Relaxed structures: WSe2

Superlattices of WSe2 and WS2 were built with (0001) interfaces. Each has n planes of Se and then n of S, and n was varied. Each stands free: its atoms and lattice relaxed, so the two kinds of layer share one in-plane lattice. The two pure crystals are given unstrained, in the same structure.

WSeS (P-6m2), 2 + 2 superlattice, relaxed in r2SCAN+D3(BJ):
{"group": "P-6m2", "cell": {"a": 3.229, "c": 12.75}, "sites": [["S", "2g", 0, 0, 0.3792], ["Se", "2h", "1/3", "2/3", 0.1325], ["W", "1a", 0, 0, 0], ["W", "1d", "1/3", "2/3", 0.5]]}

WSeS (P-6m2), 2 + 2 superlattice, relaxed in rVV10:
{"group": "P-6m2", "cell": {"a": 3.279, "c": 12.841}, "sites": [["S", "2g", 0, 0, 0.3783], ["Se", "2h", "1/3", "2/3", 0.1342], ["W", "1a", 0, 0, 0], ["W", "1d", "1/3", "2/3", 0.5]]}

WSeS (P-3m1), 4 + 4 superlattice, relaxed in r2SCAN+D3(BJ):
{"group": "P-3m1", "cell": {"a": 3.229, "c": 25.508}, "sites": [["S", "2d", "1/3", "2/3", 0.3188], ["S", "2d", "1/3", "2/3", 0.4396], ["Se", "2d", "1/3", "2/3", 0.8045], ["Se", "2d", "1/3", "2/3", 0.9369], ["W", "2d", "1/3", "2/3", 0.1293], ["W", "2d", "1/3", "2/3", 0.6208]]}

WSeS (P-3m1), 4 + 4 superlattice, relaxed in rVV10:
{"group": "P-3m1", "cell": {"a": 3.279, "c": 25.693}, "sites": [["S", "2d", "1/3", "2/3", 0.3188], ["S", "2d", "1/3", "2/3", 0.4405], ["Se", "2d", "1/3", "2/3", 0.8032], ["Se", "2d", "1/3", "2/3", 0.9374], ["W", "2d", "1/3", "2/3", 0.1297], ["W", "2d", "1/3", "2/3", 0.6204]]}
